Relaxed structures: HfSnS2Se2

In HfSnS2Se2, a fraction x of the S atoms was replaced by Te. Every composition used one cell of 12 atoms with 4 of these sites, and the atoms and the lattice relaxed.

HfSnS2Se2 (C2), relaxed in r2SCAN (VASP):
{"group": "C2", "cell": {"a": 8.386, "b": 10.556, "c": 5.892, "beta": 134.4}, "sites": [["Hf", "2a", 0, 0.9953, 0], ["S", "4c", 0.2321, 0.8793, 0.4864], ["Se", "4c", 0.2496, 0.6229, 0.0091], ["Sn", "2b", 0, 0.7504, 0.5]]}

Hf2Sn2TeS3Se4 (P1), relaxed in PBE (VASP):
12
Lattice="0.052 -5.2592 4.343 -0.0104 5.3765 4.4846 -8.8321 0.0502 -0.0426" pbc="T T T"
S -0.046 -1.344 2.012
Te -4.462 -1.161 2.077
Sn -6.646 2.76 2.247
Se -2.083 -4.012 4.317
Se -6.614 -3.854 4.415
Se -6.648 1.345 4.389
Se -2.194 1.329 4.438
Hf -8.8 5.368 4.442
Hf -4.423 0.124 4.52
S -4.536 -1.175 6.53
Sn -2.136 2.721 6.61
S -8.571 -1.07 6.692

HfSnTeSSe2 (P1), relaxed in r2SCAN (VASP):
12
Lattice="0.0326 -5.3832 4.1986 -0.0927 5.5666 4.4078 -8.631 0.1047 0.0574" pbc="T T T"
Hf -8.617 0.12 0.175
Te -4.386 -1.157 2.034
Sn -2.093 -2.663 2.115
S -0.039 -1.355 2.065
Sn -6.471 2.864 2.249
Se -2.112 -4.08 4.244
Se -6.437 -3.943 4.324
Hf -4.331 0.159 4.449
Se -6.49 1.447 4.377
Se -2.184 1.48 4.4
Te -0.1 -1.118 6.309
S -4.385 -1.211 6.397

HfSnTeSSe2 (P1), relaxed in PBE (VASP):
12
Lattice="0.0221 -5.3129 4.2987 -0.1082 5.5627 4.6013 -8.8927 0.105 0.0845" pbc="T T T"
Hf -8.88 0.111 0.195
S -0.071 -1.357 2.07
Te -4.477 -1.072 2.126
Sn -2.179 -2.626 2.174
Sn -6.69 2.864 2.367
Se -2.153 -4.036 4.345
Se -6.683 -3.889 4.518
Se -6.664 1.454 4.539
Hf -4.477 0.184 4.603
Se -2.302 1.497 4.627
Te -0.073 -1 6.534
S -4.56 -1.18 6.562

Hf2Sn2Te3SSe4 (P1), relaxed in PBE (VASP):
12
Lattice="-0.0733 -5.5682 4.5948 -0.0296 5.402 4.3925 -9.0514 -0.0348 0.1009" pbc="T T T"
Te -4.718 -1.501 2.304
Te -9.003 -1.346 2.424
Se -2.223 -4.295 4.447
Se -6.865 1.201 4.387
Se -2.362 1.149 4.49
Hf -4.622 0.036 4.582
Se -6.929 -4.282 4.725
Sn -2.303 2.559 6.68
Sn -6.916 -2.846 6.883
S -8.996 -1.541 6.983
Te -4.596 -1.324 6.997
Hf -9.116 -0.203 8.967

HfSnTe2Se2 (C2), relaxed in PBE (VASP):
{"group": "C2", "cell": {"a": 9.061, "b": 11.162, "c": 6.307, "beta": 133.76}, "sites": [["Hf", "2a", 0, 0.0089, 0], ["Se", "4c", 0.2307, 0.1165, 0.4874], ["Sn", "2b", 0, 0.2495, 0.5], ["Te", "4c", 0.2488, 0.8793, 0.9776]]}
